Crystal record: NaZnCoH6 (P312)

NaZnCoH6 was derived from RbZnCoH6 (P312) by replacing Rb by Na.

Method
The geometry is from PBEsol (VASP, 520 eV cutoff) under symmetry constraints. Single-point runs followed with the hybrid HSE06 (Quantum ESPRESSO). Values from the machine-learned potential SevenNet-0+D3(BJ) follow a separate relaxation.

Computing times, on virtual CPUs of a shared Intel Xeon server
Method | k-points | One run
PBEsol (VASP) | 7×7×4 | not given
r2SCAN (GPAW) | 7×7×4 | 84 s on 2 CPUs
TASK (GPAW) | 7×7×4 | 61 s on 2 CPUs
HSE06 (Quantum ESPRESSO) | 4×4×3 | not given
HSEsol (VASP) | 4×4×3 | not given
RPA@r2SCAN (VASP) | n/a | not given
HSE06+BSE (VASP) | 9×9×6 | not given
SevenNet-0+D3(BJ) | n/a | under 1 s on 1 CPU
One run is the wall time to compute the 9-atom cell from scratch, at fixed geometry with those k-points, plus any analysis of its bands, orbitals and charges, which differs between methods. Semilocal runs correct the energies, forces and stresses of HSEsol (VASP) for a coarse k-mesh, and a single run's time leaves them out. The time of a method with +BSE in its name includes its semilocal bands and screening, but not the run whose gap it borrows. The RPA's time for a cell covers about twenty starts of its program, on the primitive cell and several k-meshes, which count as one run.

The HSE06 k-mesh misses a band edge, which was reached by a step of 0.45 eV along the PBEsol bands. The properties listed below are for a state with no moment on Co.

Properties
Band gap (eV): PBEsol gives 1.32, HSE06 gives 2.76
Formation energy (eV/atom): PBEsol gives −0.130, SevenNet-0+D3(BJ) gives −0.140
Volume per atom (Å³): PBEsol gives 9.01, SevenNet-0+D3(BJ) gives 8.60
Mean static permittivity: PBEsol gives 14.5
Bulk modulus (GPa): PBEsol gives 43, SevenNet-0+D3(BJ) gives 43
Harmonic-mean electron mass (m_e): PBEsol gives 0.893

In PBEsol the gap is indirect; the valence edge is mainly Co d and H s; the conduction edge is mainly Co d. Excitons were added by the Bethe-Salpeter equation (HSE06+BSE, in VASP), on r2SCAN bands moved rigidly to the gap of HSE06. In tests, such excitons' binding energies lay 10 to 90% above those of published calculations. The ions are held still. In a polar crystal their screening weakens the real binding, at times severalfold if it is well under 1 eV. In HSE06+BSE, the lowest direct exciton's binding energy is 1.28 eV. The binding energy counts from the smallest direct gap, and that exciton is dark or weak.

Stability
At 0 K, PBEsol finds no imaginary vibration at the zone centre, though SevenNet-0+D3(BJ) finds a vibration that is very soft or unstable. The RPA's numerical error is about 5 meV per atom in a crystal with a clear gap and 15 in one without, or at times three times that, so it doesn't resolve smaller differences. Its formation energies count from magnetic elements whose own energies can be 0.1 to 0.2 eV per atom off. In RPA@r2SCAN (VASP), at the PBEsol geometry and so with some strain energy, this crystal's formation energy from the elements is −0.059 eV/atom.

Structure
data_NaZnCoH6
_symmetry_space_group_name_H-M 'P312'
_symmetry_Int_Tables_number 149
_cell_length_a 4.376
_cell_length_b 4.376
_cell_length_c 4.89
_cell_angle_alpha 90
_cell_angle_beta 90
_cell_angle_gamma 120
loop_
_atom_site_label
_atom_site_fract_x
_atom_site_fract_y
_atom_site_fract_z
H1 0.0542 0.3987 0.3059
Co1 0.3333 0.6667 0.5
Zn1 0.6667 0.3333 0.5
Na1 0 0 0

Na has 6 H at 2.22 Å; Zn has 6 H at 1.84 Å; Co has 6 H at 1.53 Å.